Relaxed structures: Mn2P2S3Se3

Biaxial strain was applied to Mn2P2S3Se3 in the (001) plane. Positive strain is tensile. Indices refer to the conventional cell of the ordered crystal (Cm). The atoms and the rest of the lattice relaxed, so that the only stress is the imposed one.

Mn2P2S3Se3 (Cm), -0.5% biaxial strain in the (001) plane, spin-polarized, relaxed in rev-vdW-DF2 (VASP):
{"group": "Cm", "cell": {"a": 6.134, "b": 10.634, "c": 6.89, "beta": 107.35}, "sites": [["Mn", "4b", 0.4977, 0.1684, 0.0065], ["P", "2a", 0.0653, 0, 0.1668], ["P", "2a", 0.4532, 0.5, 0.8284], ["S", "2a", 0.2565, 0, 0.7611], ["S", "4b", 0.2477, 0.1633, 0.2447], ["Se", "2a", 0.251, 0.5, 0.262], ["Se", "4b", 0.2415, 0.3285, 0.7397]]}

Mn2P2S3Se3 (Cm), -1% biaxial strain in the (001) plane, spin-polarized, relaxed in rev-vdW-DF2 (VASP):
{"group": "Cm", "cell": {"a": 6.103, "b": 10.58, "c": 6.902, "beta": 107.26}, "sites": [["Mn", "4b", 0.4979, 0.1685, 0.0065], ["P", "2a", 0.0652, 0, 0.1666], ["P", "2a", 0.4532, 0.5, 0.8286], ["S", "2a", 0.2576, 0, 0.7611], ["S", "4b", 0.2483, 0.1639, 0.2449], ["Se", "2a", 0.2505, 0.5, 0.2628], ["Se", "4b", 0.2406, 0.3281, 0.7391]]}

Mn2P2S3Se3 (Cm), -1.5% biaxial strain in the (001) plane, spin-polarized, relaxed in rev-vdW-DF2 (VASP):
10
Lattice="-6.0761 0.0001 0.0017 3.0426 5.2597 0.004 1.0164 -1.7673 -6.6093" pbc="T T T"
Mn -2.05 -0.002 -6.564
Mn 1.024 1.771 -6.563
P -1.989 3.444 -5.504
S -3.012 1.75 -4.986
S -0.011 3.481 -4.985
Se -0.01 0.012 -4.866
Se -2.095 0.002 -1.727
Se 1.048 1.815 -1.727
S -2.006 3.478 -1.575
P 0.032 -0.055 -1.131

Mn2P2S3Se3 (Cm), -1.5% biaxial strain in the (001) plane, other dimensions held, spin-polarized, relaxed in rev-vdW-DF2 (VASP):
{"group": "Cm", "cell": {"a": 6.072, "b": 10.527, "c": 6.869, "beta": 107.21}, "sites": [["Mn", "4b", 0.4979, 0.1685, 0.0066], ["P", "2a", 0.0653, 0, 0.1674], ["P", "2a", 0.4531, 0.5, 0.8277], ["S", "2a", 0.2585, 0, 0.7595], ["S", "4b", 0.2491, 0.1646, 0.2465], ["Se", "2a", 0.25, 0.5, 0.2647], ["Se", "4b", 0.2395, 0.3276, 0.7372]]}
